Ni2Zn3Si (Fd-3m)

The starting structure is Materials Project mp-17260.

Method
VASP relaxed the atoms and the lattice in PBE, with PBE PAW potentials (Si, Ni_pv, Zn), a 520 eV cutoff, Gaussian smearing of 0.1 eV and 4×4×4 k-points along the computed cell's own vectors. The spins are collinear and spin–orbit coupling is left out, so no moment has an orbital part. An atom's moment is the part within a sphere round it, so the atoms' moments needn't add up to the cell's.

Computing times, on virtual CPUs of a shared server
Method | k-points | Work | Runs | Total CPU time
PBE (VASP) | 4×4×4 | 1 cell of 24 atoms, relaxed | 4 | 88 min
A total includes any relaxation, mostly from another method's geometry, and further runs for band edges, spin states, other properties or references, whose cells and meshes can differ.

The PBE formation energy is against the pure elements, each relaxed by the same method, and has no fitted corrections. In a test on known compounds, such values lay typically 0.05 eV per atom from measured enthalpies, and over 0.18 in one case of ten. It doesn't show whether the crystal is stable against other compounds.

Results
Net spin moment of the 24-atom cell: PBE gives 0.00 μB
Formation energy: PBE gives −0.327 eV/atom
Volume: PBE gives 12.83 Å³ per atom

In PBE the state given has no atom with a moment of 0.1 μB or more, and no gap or one of under 0.1 eV. Its spins started with sizes of 1.5 μB on Ni. The crystal was first relaxed from a start with parallel spins, and two other patterns of signs were then tried at that geometry. Both ended with much the same moments as the first. An order that wasn't tried may lie lower. The relaxation kept the symmetry of the atoms and their starting spins. Any distortions of under 0.02 Å were then averaged out.

Structure
The crystal is cubic, Fd-3m (No. 227, origin choice 1), with a = 10.720 Å. These and the sites are of the conventional cell, and the computed one has 24 atoms.

Element | Site | Position | Spin moment in PBE (μB)
Si | 16c | 0.1250, 0.1250, 0.1250 | 0.00
Ni | 32e | 0.1639, 0.1639, 0.3361 | 0.00
Zn | 48f | 0, 0, 0.3139 | 0.00